Relaxed structures: ScCuO2

One point defect at a time was put into ScCuO2: O vacancy; Cu-on-Sc antisite; Cu vacancy. The perfect cell has 32 atoms. Its lattice was held, and the atoms relaxed.

A neutral Cu-on-Sc antisite in ScCuO2 (P63/mmc), 32-atom cell, spin-polarized, relaxed in PBE (VASP):
{"group": "P-3m1", "cell": {"a": 6.499, "c": 11.463}, "sites": [["Cu", "1a", 0, 0, 0], ["Cu", "2d", "1/3", "2/3", 0.7503], ["Cu", "6i", 0.1638, 0.3275, 0.2488], ["O", "2d", "1/3", "2/3", 0.5889], ["O", "2d", "1/3", "2/3", 0.911], ["O", "6i", 0.1662, 0.3325, 0.0899], ["O", "6i", 0.1665, 0.333, 0.4103], ["Sc", "1b", 0, 0, 0.5], ["Sc", "3e", 0, 0.5, 0], ["Sc", "3f", 0, 0.5, 0.5]]}
